Relaxed structures: Pt4Ni5

In Pt4Ni5, every Ni atom was replaced by Si or Mn. Each began in the structure of Pt4Ni5, and the atoms and the lattice relaxed within its symmetry.

Pt4Mn5 (I4/mmm), held on the lattice of Pt4Ni5, spin-polarized, relaxed in PBEsol (VASP) (doubtful):
{"group": "I4/mmm", "cell": {"a": 7.805, "c": 3.716}, "sites": [["Mn", "2a", 0, 0, 0], ["Mn", "8h", 0.1582, 0.1582, 0.5], ["Pt", "8i", 0, 0.3189, 0]]}
